Relaxed structures: Ge2Si

In Ge2Si, every Si atom was replaced by C or Sn. Each began in the structure of Ge2Si, and the atoms and the lattice relaxed within its symmetry.

Ge2C (P3m1), relaxed in r2SCAN (VASP):
{"group": "P3m1", "cell": {"a": 3.463, "c": 8.751}, "sites": [["C", "1a", 0, 0, 0.0167], ["C", "1c", "2/3", "1/3", 0.3134], ["Ge", "1a", 0, 0, 0.7894], ["Ge", "1b", "1/3", "2/3", 0.3834], ["Ge", "1b", "1/3", "2/3", 0.6612], ["Ge", "1c", "2/3", "1/3", 0.0859]]}

Ge2Sn (P3m1), relaxed in r2SCAN (VASP):
{"group": "P3m1", "cell": {"a": 4.233, "c": 10.376}, "sites": [["Ge", "1a", 0, 0, 0.7382], ["Ge", "1b", "1/3", "2/3", 0.4285], ["Ge", "1b", "1/3", "2/3", 0.6655], ["Ge", "1c", "2/3", "1/3", 0.0844], ["Sn", "1a", 0, 0, 0.9944], ["Sn", "1c", "2/3", "1/3", 0.3391]]}
